W3Te5O (Cm)

This crystal was derived from WS2 (R3m) by replacing 83.3% of the S by Te in an ordered pattern, then replacing S by O.

Method
Our DFT code relaxed the cell in r2SCAN+rVV10, with our DFT code's soft PAW datasets, plane waves to 500 eV, Gaussian smearing of 0.02 eV. That geometry also served for the hybrid HSE06 (our DFT code). A copy was also relaxed with rVV10 (our DFT code).

Computing times, on virtual CPUs of a shared AMD EPYC server
Method | k-points | One run
r2SCAN+rVV10 (our DFT code) | 5×5×4 | 2 min on 1 CPU
rVV10 (our DFT code) | 5×5×4 | 76 s on 1 CPU
r2SCAN (VASP) | 5×5×4 | not given
TASK (GPAW) | 5×5×4 | not given
HSE06 (our DFT code) | 3×3×2 | 82 s on 1 CPU
PBE0-1/3 (our DFT code) | 3×3×2 | 1.8 min on 1 CPU
One run is the wall time to compute the 9-atom cell from scratch, at fixed geometry with those k-points, plus any analysis of its bands, orbitals and charges, which differs between methods.

Spin-orbit coupling is left out of the properties listed below, though the crystal holds Te and W.

Properties
Method | Band gap (eV) | Formation energy (eV/atom) | Volume per atom (Å³) | Bulk modulus (GPa)
r2SCAN+rVV10 | 0.93 | −0.307 | 24.27 | n/a
HSE06 | 1.28 | n/a | n/a | n/a
rVV10 | 0.71 | −0.220 | 25.01 | 40

In r2SCAN+rVV10 the gap is indirect; the valence edge is mainly W d; the conduction edge is mainly W d and Te p. PBE0-1/3 typically makes a semiconductor's gap 1.1 eV too wide. The hybrid PBE0-1/3 in our DFT code disagrees on the band gap, giving 2.31 eV.

Stability
At 0 K, r2SCAN+rVV10 finds no imaginary vibration at the zone centre.

Structure
The crystal is monoclinic (Cm). Its primitive cell in POSCAR format:
W3Te5O
1.0
0.003 5.8949 -0.05
5.1067 -2.9448 -0.05
-1.602 -0.9249 -7.2211
Te O W
5 1 3
Direct
0.2666 0.2663 0.7734
0.5996 0.9333 0.7734
0.9233 0.59 0.7314
0.7455 0.0784 0.2689
0.4117 0.4122 0.2689
0.0454 0.7121 0.1553
0.0045 0.9738 0.0158
0.3071 0.6711 0.0158
0.7023 0.369 0.0154